Ti2TaNbN4 (P3m1)

The starting structure is that of NbN (P6_3mc), with 1/2 of the Nb replaced by Ti and 1/4 of the Nb replaced by Ta in one ordered arrangement.

How was it computed?
The geometry is from r2SCAN (our DFT code, 500 eV cutoff) under symmetry constraints. Single-point runs followed with the hybrid HSE06 (our DFT code). Values from PBEsol (our DFT code) follow a separate relaxation.

Computing times, on virtual CPUs of a shared AMD EPYC server
Method | k-points | One run
r2SCAN (our DFT code) | 13×13×3 | 45 s on 1 CPU
r2SCAN (GPAW) | 13×13×3 | not given
PBEsol (our DFT code) | 13×13×3 | 30 s on 1 CPU
v2-sregTM (VASP) | 13×13×3 | not given
rSCAN (VASP) | 13×13×3 | not given
HSE06 (our DFT code) | 11×11×3 | 53 s on 4 CPUs
RPA@r2SCAN (VASP) | n/a | not given
One run is the wall time to compute the 8-atom cell from scratch, at fixed geometry with those k-points, plus any analysis of its bands, orbitals and charges, which differs between methods. The RPA's time for a cell covers about twenty starts of its program, on the primitive cell and several k-meshes, which count as one run.

HSE06 tends to make a metal's bands too wide and its moments too large, so a GGA is often nearer to measurement. The density of states is a broadened average over interpolated bands, and can be 20% or more from the value at the Fermi level itself.

What does the calculation predict?
Formation energy (eV/atom): r2SCAN gives −1.228, PBEsol gives −1.169
Volume per atom (Å³): r2SCAN gives 12.58, PBEsol gives 12.35
Bulk modulus (GPa): PBEsol gives 229
Density of states at E_F (states/eV per atom): r2SCAN gives 0.36, HSE06 gives 0.26, PBEsol gives 0.45
Shear modulus (GPa): PBEsol gives 53

It has no band gap in r2SCAN. It has none in HSE06 either. The machine-learned potential SevenNet-l3i5 disagrees on the shear modulus, giving 36 GPa.

What is known of its stability?
At 0 K, PBEsol finds an imaginary vibration in a supercell of 400 atoms, which may only come from too few k-points. The RPA's numerical error is about 5 meV per atom in a crystal with a clear gap and 15 in one without, or at times three times that, so it doesn't resolve smaller differences. In RPA@r2SCAN (VASP), at the r2SCAN geometry, this crystal's formation energy from the elements is −1.009 eV/atom.

Where are the atoms?
{"space_group": "P3m1 (No. 156)", "abc_angstrom": [3.208, 3.208, 11.291], "angles": [90, 90, 120], "sites": [["N", "1b", 0.3333, 0.6667, 0.1765], ["N", "1c", 0.6667, 0.3333, 0.4597], ["N", "1b", 0.3333, 0.6667, 0.6851], ["N", "1c", 0.6667, 0.3333, 0.9169], ["Ti", "1b", 0.3333, 0.6667, 0.503], ["Ti", "1c", 0.6667, 0.3333, 0.747], ["Nb", "1c", 0.6667, 0.3333, 0.2755], ["Ta", "1b", 0.3333, 0.6667, 0.0062]]}